Relaxed structures: MgZn6Ga2

One point defect at a time was put into MgZn6Ga2: Ga vacancy; Mg interstitial; Ga interstitial. The perfect cell has 27 atoms. Its lattice was held, and the atoms relaxed.

MgZn6Ga2 (Immm), relaxed in PBEsol:
{"group": "Immm", "cell": {"a": 3.021, "b": 7.428, "c": 12.821}, "sites": [["Ga", "4j", 0, 0.5, 0.1467], ["Mg", "2a", 0, 0, 0], ["Zn", "4h", 0, 0.174, 0.5], ["Zn", "8l", 0, 0.3273, 0.3248]]}

A neutral Ga vacancy in MgZn6Ga2 (Immm), 27-atom cell, relaxed in r2SCAN:
{"group": "Imm2", "cell": {"a": 7.442, "b": 9.157, "c": 12.821}, "sites": [["Ga", "2b", 0, 0.5, 0.646], ["Ga", "4d", 0, 0.1656, 0.6473], ["Ga", "4d", 0, 0.1898, 0.3548], ["Mg", "2a", 0, 0, 0.0085], ["Mg", "4d", 0, 0.3332, 0.9944], ["Zn", "4c", 0.1704, 0.5, 0.1756], ["Zn", "4c", 0.1707, 0, 0.4957], ["Zn", "4c", 0.1792, 0.5, 0.8197], ["Zn", "8e", 0.171, 0.3416, 0.5006], ["Zn", "8e", 0.1736, 0.1872, 0.1763], ["Zn", "8e", 0.1751, 0.1509, 0.8273]]}

A neutral Ga vacancy in MgZn6Ga2 (Immm), 27-atom cell, relaxed in PBEsol:
{"group": "Imm2", "cell": {"a": 7.428, "b": 9.064, "c": 12.821}, "sites": [["Ga", "2b", 0, 0.5, 0.6471], ["Ga", "4d", 0, 0.1669, 0.6468], ["Ga", "4d", 0, 0.1873, 0.3549], ["Mg", "2a", 0, 0, 0.0079], ["Mg", "4d", 0, 0.3328, 0.9949], ["Zn", "4c", 0.1693, 0.5, 0.1768], ["Zn", "4c", 0.1713, 0, 0.4972], ["Zn", "4c", 0.1783, 0.5, 0.8212], ["Zn", "8e", 0.1711, 0.343, 0.4994], ["Zn", "8e", 0.1735, 0.1815, 0.176], ["Zn", "8e", 0.1748, 0.1526, 0.8264]]}

A neutral Ga interstitial in MgZn6Ga2 (Immm), 27-atom cell, relaxed in r2SCAN:
28
Lattice="0 -7.4424 0 -4.5787 3.7212 6.4107 -4.5787 -3.7212 -6.4107" pbc="T T T"
Zn -5.098 -9.926 -4.501
Zn -5.769 -4.943 -4.192
Zn -3.296 -4.698 -4.151
Ga -3.899 -7.562 -4.05
Zn -5.528 -8.46 -2.372
Zn -7.164 -6.477 -2.259
Zn -1.927 -6.009 -2.262
Ga -5.892 -3.664 -1.972
Zn -2.778 -8.431 -1.87
Zn -4.555 -6.045 -1.928
Ga -2.891 -3.695 -1.832
Zn -4.504 -2.218 -0.392
Zn -1.108 -4.721 -0.18
Zn -7.704 -5.166 0.137
Zn -8.705 -2.554 0.231
Zn -2.061 -2.354 0.213
Mg -6.175 -0.118 0.17
Mg -2.94 -6.907 0.349
Zn -5.102 -4.953 0.41
Ga -6.199 -2.684 1.365
Ga -2.666 -4.445 1.918
Zn -3.748 -1.691 2.041
Zn -6.978 -6.055 2.384
Zn -4.554 0.834 2.397
Ga -5.131 -4.188 3.143
Ga -3.985 -0.581 4.348
Zn -3.31 1.965 4.431
Mg -4.757 -3.741 5.919

A neutral Ga interstitial in MgZn6Ga2 (Immm), 27-atom cell, relaxed in PBEsol:
28
Lattice="0 -7.4283 0 -4.5318 3.7141 6.4104 -4.5318 -3.7141 -6.4104" pbc="T T T"
Zn -5.054 -9.987 -4.453
Ga -3.987 -7.548 -4.108
Zn -5.702 -5.017 -4.126
Zn -3.247 -4.655 -4.145
Zn -5.478 -8.489 -2.343
Zn -7.079 -6.476 -2.264
Zn -1.866 -5.952 -2.268
Zn -2.804 -8.343 -1.893
Zn -4.466 -6.051 -1.91
Ga -5.889 -3.701 -1.908
Ga -2.842 -3.658 -1.825
Zn -4.432 -2.227 -0.376
Zn -1.088 -4.713 -0.094
Zn -7.547 -5.095 0.089
Zn -8.555 -2.517 0.199
Zn -1.976 -2.274 0.158
Mg -6.094 -0.108 0.17
Mg -2.878 -6.889 0.381
Zn -4.969 -4.928 0.411
Ga -6.154 -2.691 1.358
Ga -2.656 -4.379 1.914
Zn -3.701 -1.707 2.02
Zn -6.948 -5.996 2.364
Zn -4.551 0.785 2.39
Ga -5.117 -4.206 3.15
Ga -4.076 -0.658 4.331
Zn -3.299 1.914 4.371
Mg -4.657 -3.695 5.9
